Crystal record: W3Co3Ge2Si (P-6)

W3Co3Ge2Si was derived from Ti3Co3Ge2Si (P-6; itself made from TiCoGe by substitution) by replacing Ti by W.

How was it computed?
Structure relaxed by PBEsol in the program VASP. Also run on that structure: SCAN (GPAW). Relaxed separately: the machine-learned potential MACE-MPA-0.

Computing times, on virtual CPUs of a shared server
Method | k-points | One run
PBEsol (VASP) | 6×6×9 | not given
SCAN (GPAW) | 6×6×9 | 4.8 min on 8 CPUs
MACE-MPA-0 | n/a | 1.3 s on 1 CPU
One run is the wall time to compute the 9-atom cell from scratch, at fixed geometry with those k-points, plus any analysis of its bands, orbitals and charges, which differs between methods.

The density of states is a broadened average over interpolated bands, and can be 20% or more from the value at the Fermi level itself. The properties listed below are for a state with no moment on Co.

Where are the atoms?
{"space_group": "P-6 (No. 174)", "abc_angstrom": [6.025, 6.025, 3.688], "angles": [90, 90, 120], "sites": [["Si", "1a", 0, 0, 0], ["W", "3k", 0.2415, 0.325, 0.5], ["Co", "3j", 0.4092, 0.0828, 0], ["Ge", "1c", 0.3333, 0.6667, 0], ["Ge", "1f", 0.6667, 0.3333, 0.5]]}

What does the calculation predict?
Method | Formation energy (eV/atom) | Volume per atom (Å³) | Bulk modulus (GPa) | Density of states at E_F (states/eV per atom)
PBEsol | −0.140 | 12.88 | n/a | 0.98
MACE-MPA-0 | −0.115 | 13.00 | 230 | n/a
SCAN | n/a | n/a | n/a | 0.75

It has no band gap in PBEsol, and the states at the Fermi level are mainly Co d and W d.

What is known of its stability?
At 0 K, MACE-MPA-0 finds no imaginary vibration in a supercell of 72 atoms.